Relaxed structures: Sn4C3Ge

Biaxial strain was applied to Sn4C3Ge in the (11-20) plane. Positive strain is tensile. Indices refer to the conventional cell of the ordered crystal (P3m1). The atoms and the rest of the lattice relaxed, so that the only stress is the imposed one.

Sn4C3Ge (P3m1), -1.2% biaxial strain in the (11-20) plane, relaxed in rev-vdW-DF2 (VASP):
{"group": "Cm", "cell": {"a": 6.344, "b": 3.747, "c": 12.617, "beta": 90.0}, "sites": [["C", "2a", 0.1705, 0.5, 0.25], ["C", "2a", 0.3336, 0, 0.4785], ["C", "2a", 0.3343, 0, 0.0216], ["Ge", "2a", 0.4932, 0.5, 0.7595], ["Sn", "2a", 0.1694, 0.5, 0.4246], ["Sn", "2a", 0.3319, 0, 0.6521], ["Sn", "2a", 0.335, 0, 0.1967], ["Sn", "2a", 0.4988, 0.5, 0.9689]]}

Sn4C3Ge (P3m1), -2.4% biaxial strain in the (11-20) plane, relaxed in rev-vdW-DF2 (VASP):
{"group": "Cm", "cell": {"a": 6.267, "b": 3.793, "c": 12.464, "beta": 90.0}, "sites": [["C", "2a", 0.1753, 0.5, 0.2496], ["C", "2a", 0.3344, 0, 0.4785], ["C", "2a", 0.3353, 0, 0.0207], ["Ge", "2a", 0.485, 0.5, 0.759], ["Sn", "2a", 0.1732, 0.5, 0.4254], ["Sn", "2a", 0.3295, 0, 0.6532], ["Sn", "2a", 0.3369, 0, 0.1969], ["Sn", "2a", 0.4971, 0.5, 0.9688]]}

Sn4C3Ge (P3m1), -3.6% biaxial strain in the (11-20) plane, relaxed in rev-vdW-DF2 (VASP):
{"group": "Cm", "cell": {"a": 6.19, "b": 3.836, "c": 12.311, "beta": 90.0}, "sites": [["C", "2a", 0.1815, 0.5, 0.2489], ["C", "2a", 0.3359, 0, 0.4779], ["C", "2a", 0.3386, 0, 0.0199], ["Ge", "2a", 0.4725, 0.5, 0.7591], ["Sn", "2a", 0.1781, 0.5, 0.4259], ["Sn", "2a", 0.3223, 0, 0.6535], ["Sn", "2a", 0.3403, 0, 0.1974], ["Sn", "2a", 0.4973, 0.5, 0.9693]]}

Sn4C3Ge (P3m1), -3.6% biaxial strain in the (11-20) plane, other dimensions held, relaxed in rev-vdW-DF2 (VASP):
{"group": "Cm", "cell": {"a": 6.19, "b": 3.707, "c": 12.311, "beta": 90.0}, "sites": [["C", "2a", 0.1835, 0.5, 0.2494], ["C", "2a", 0.3387, 0, 0.4783], ["C", "2a", 0.355, 0, 0.0205], ["Ge", "2a", 0.4516, 0.5, 0.7622], ["Sn", "2a", 0.0186, 0, 0.9678], ["Sn", "2a", 0.1767, 0.5, 0.4252], ["Sn", "2a", 0.296, 0, 0.6521], ["Sn", "2a", 0.3465, 0, 0.1965]]}
